Monoclinic Rb3FeSn2O7 from first principles

The starting structure is that of Cs3AlGe2O7 (C2/c), with Al replaced by Fe, Cs replaced by Rb, and Ge replaced by Sn.

VASP relaxed the atoms and the lattice in PBE+U, with PBE PAW potentials (O, Fe_pv, Rb_sv, Sn_d), a 520 eV cutoff, Gaussian smearing of 0.05 eV, U = 5.3 eV on Fe d and 3×3×4 k-points along the computed cell's own vectors. r2SCAN was run once at that geometry, with no U, from the same starting spins. The spins are collinear and spin–orbit coupling is left out, so no moment has an orbital part. An atom's moment is the part within a sphere round it, so the atoms' moments needn't add up to the cell's. In a test, such moments on V to Ni lay typically 0.2 to 0.4 μB from measured ordered moments. In a test, a search of spin orders like the one below ended with antiparallel spins for three in four known antiferromagnets, and with parallel ones for seven in eight ferromagnets.

Computing times, on virtual CPUs of a shared Intel Xeon server
Method | k-points | Work | Runs | Total CPU time
PBE+U (VASP) | 3×3×4 | 1 cell of 26 atoms, relaxed | 3 | 2.7 h
r2SCAN (VASP) | 3×3×4 | 1 cell of 26 atoms, fixed geometry | 1 | 2.4 h
A total includes any relaxation, mostly from another method's geometry, and further runs for band edges, spin states, other properties or references, whose cells and meshes can differ.

A machine-learned potential finds that the relaxed structure, once disturbed, distorts and gains about 12 meV per atom or more. The PBE+U formation energy is against the pure elements, each relaxed by the same method but with no U on Fe. It includes the fitted corrections of Wang et al. (2021) that the Materials Project uses: −0.687 eV for each O and −2.256 eV for each Fe. In a test on known compounds, such values lay typically 0.05 eV per atom from measured enthalpies, and over 0.18 in one case of ten. It doesn't show whether the crystal is stable against other compounds.

Property | Method and value
Net spin moment of the 26-atom cell | PBE+U gives 10.00 μB, r2SCAN gives 10.02 μB
Formation energy | PBE+U gives −1.850 eV/atom
Volume | PBE+U gives 21.89 Å³ per atom

In PBE+U the state given has parallel spins, and a gap at the computed k-points. Its spins started with sizes of 5 μB on Fe. The crystal was first relaxed from a start with parallel spins, and one other pattern of signs was then tried at that geometry. The first state is the one given. The other had antiparallel spins that cancel, and lay 1 meV per atom of Fe above it. So small a difference leaves the true order open. The relaxation kept the symmetry of the atoms and their starting spins. Any distortions of under 0.02 Å were then averaged out.

The crystal is monoclinic (C2/c). Its 26-atom cell in extended XYZ format, in Å:
26
Lattice="4.8966 -8.8925 -0.1008 4.8966 8.8925 -0.1008 -4.757 0 6.6335" pbc="T T T"
O -0.282 -0.161 4.836
O 2.097 0.161 1.519
O 3.776 2.368 3.026
O 2.939 -0.161 4.913
O 1.609 6.453 3.115
O 1.261 -2.368 3.406
O -0.769 -6.453 6.432
O 1.397 -2.368 6.343
O 3.707 -2.775 1.558
O 5.318 0.161 1.596
O 5.805 6.453 0
O 1.329 2.775 4.874
O 3.427 -6.453 3.317
O 3.639 2.368 0.089
Fe 1.329 -1.162 4.874
Fe 3.707 1.162 1.558
Rb -1.389 -3.446 4.903
Rb 1.329 8.78 4.874
Rb 0.99 3.446 1.586
Rb 3.707 -8.78 1.558
Rb 4.046 -3.446 4.846
Rb 6.425 3.446 1.529
Sn -0.447 1.83 4.93
Sn 3.105 1.83 4.818
Sn 1.932 -1.83 1.614
Sn 5.483 -1.83 1.501

Spin moments in μB, in the same order of atoms:
PBE+U: 0.12 0.12 0.13 0.12 0.02 0.13 0.02 0.13 0.01 0.12 0.02 0.01 0.02 0.13 4.22 4.22 0.00 0.00 0.00 0.00 0.00 0.00 0.02 0.02 0.02 0.02
r2SCAN: 0.16 0.16 0.17 0.16 0.02 0.17 0.02 0.17 0.01 0.16 0.02 0.01 0.02 0.17 4.01 4.01 0.00 0.00 0.00 0.00 0.00 0.00 0.02 0.02 0.02 0.02